Relaxed structures: CaAuP

In CaAuP, a fraction x of the Au atoms was replaced by Ag. Every composition used one cell of 12 atoms with 4 of these sites, and the atoms and the lattice relaxed.

CaAuP (started in P63/mmc), relaxed in HISS (our DFT code):
{"group": "Cmcm", "cell": {"a": 4.258, "b": 7.37, "c": 7.946}, "sites": [["Au", "4c", 0, 0.3332, 0.25], ["Ca", "4a", 0, 0, 0], ["P", "4c", 0, 0.3332, 0.75]]}

Ca4AgAu3P4 (Imm2), relaxed in PBEsol (our DFT code):
{"group": "Imm2", "cell": {"a": 4.24, "b": 15.6, "c": 7.339}, "sites": [["Ag", "2b", 0, 0.5, 0.6668], ["Au", "2a", 0, 0, 0.6673], ["Au", "4d", 0, 0.2492, 0.3332], ["Ca", "4d", 0, 0.1255, 0.998], ["Ca", "4d", 0, 0.3755, 0.0018], ["P", "2a", 0, 0, 0.3337], ["P", "2b", 0, 0.5, 0.3328], ["P", "4d", 0, 0.2523, 0.6666]]}

Ca4AgAu3P4 (Imm2), relaxed in HSE06 (our DFT code):
{"group": "Imm2", "cell": {"a": 4.286, "b": 15.792, "c": 7.415}, "sites": [["Ag", "2b", 0, 0.5, 0.3334], ["Au", "2a", 0, 0, 0.332], ["Au", "4d", 0, 0.2492, 0.6669], ["Ca", "4d", 0, 0.1257, 0.002], ["Ca", "4d", 0, 0.3757, 0.9983], ["P", "2a", 0, 0, 0.6655], ["P", "2b", 0, 0.5, 0.6681], ["P", "4d", 0, 0.2523, 0.3332]]}

Ca2AgAuP2 (C2/m), relaxed in PBEsol (our DFT code):
{"group": "C2/m", "cell": {"a": 17.144, "b": 4.256, "c": 7.356, "beta": 115.38}, "sites": [["Ag", "4i", 0.1261, 0, 0.4592], ["Au", "4i", 0.1242, 0.5, 0.9567], ["Ca", "2a", 0, 0, 0], ["Ca", "2d", 0, 0.5, 0.5], ["Ca", "4i", 0.249, 0, 0.245], ["P", "4i", 0.1225, 0, 0.7899], ["P", "4i", 0.1275, 0.5, 0.294]]}

Ca2AgAuP2 (C2/m), relaxed in HSE06 (our DFT code):
{"group": "C2/m", "cell": {"a": 17.364, "b": 4.303, "c": 7.443, "beta": 115.35}, "sites": [["Ag", "4i", 0.1262, 0, 0.4595], ["Au", "4i", 0.1241, 0.5, 0.9559], ["Ca", "2a", 0, 0, 0], ["Ca", "2d", 0, 0.5, 0.5], ["Ca", "4i", 0.2485, 0, 0.2446], ["P", "4i", 0.1224, 0, 0.7905], ["P", "4i", 0.1276, 0.5, 0.2929]]}

Ca2AgAuP2 (C2/m), relaxed in HISS (our DFT code):
{"group": "C2/m", "cell": {"a": 17.363, "b": 4.295, "c": 7.433, "beta": 115.31}, "sites": [["Ag", "4i", 0.1262, 0, 0.4597], ["Au", "4i", 0.1241, 0.5, 0.9556], ["Ca", "2a", 0, 0, 0], ["Ca", "2d", 0, 0.5, 0.5], ["Ca", "4i", 0.2484, 0, 0.2447], ["P", "4i", 0.1223, 0, 0.7908], ["P", "4i", 0.1276, 0.5, 0.2924]]}

Ca2AgAuP2 (C2/m), relaxed in LDA (SIESTA):
{"group": "C2/m", "cell": {"a": 16.91, "b": 4.239, "c": 7.325, "beta": 115.64}, "sites": [["Ag", "4i", 0.1258, 0, 0.4588], ["Au", "4i", 0.1244, 0.5, 0.9574], ["Ca", "2a", 0, 0, 0], ["Ca", "2d", 0, 0.5, 0.5], ["Ca", "4i", 0.2494, 0, 0.2466], ["P", "4i", 0.1224, 0, 0.7893], ["P", "4i", 0.1276, 0.5, 0.2948]]}

Ca4Ag3AuP4 (Imm2), relaxed in PBEsol (our DFT code):
{"group": "Imm2", "cell": {"a": 4.269, "b": 15.379, "c": 7.382}, "sites": [["Ag", "2b", 0, 0.5, 0.3331], ["Ag", "4d", 0, 0.2488, 0.6667], ["Au", "2a", 0, 0, 0.3326], ["Ca", "4d", 0, 0.1256, 0.0023], ["Ca", "4d", 0, 0.3755, 0.9979], ["P", "2a", 0, 0, 0.6665], ["P", "2b", 0, 0.5, 0.6675], ["P", "4d", 0, 0.2527, 0.3332]]}

Ca4Ag3AuP4 (Imm2), relaxed in HSE06 (our DFT code):
{"group": "Imm2", "cell": {"a": 4.319, "b": 15.59, "c": 7.477}, "sites": [["Ag", "2b", 0, 0.5, 0.3334], ["Ag", "4d", 0, 0.2487, 0.6668], ["Au", "2a", 0, 0, 0.3318], ["Ca", "4d", 0, 0.1258, 0.0023], ["Ca", "4d", 0, 0.3757, 0.9981], ["P", "2a", 0, 0, 0.6652], ["P", "2b", 0, 0.5, 0.6683], ["P", "4d", 0, 0.2528, 0.3334]]}

CaAgP (P63/mmc), relaxed in HISS (our DFT code):
{"group": "P6_3/mmc", "cell": {"a": 4.333, "c": 7.74}, "sites": [["Ag", "2c", "1/3", "2/3", 0.25], ["Ca", "2a", 0, 0, 0], ["P", "2d", "1/3", "2/3", 0.75]]}

CaAgP (P63/mmc), relaxed in LDA (SIESTA):
{"group": "P6_3/mmc", "cell": {"a": 4.258, "c": 7.51}, "sites": [["Ag", "2d", "1/3", "2/3", 0.75], ["Ca", "2a", 0, 0, 0], ["P", "2c", "1/3", "2/3", 0.25]]}
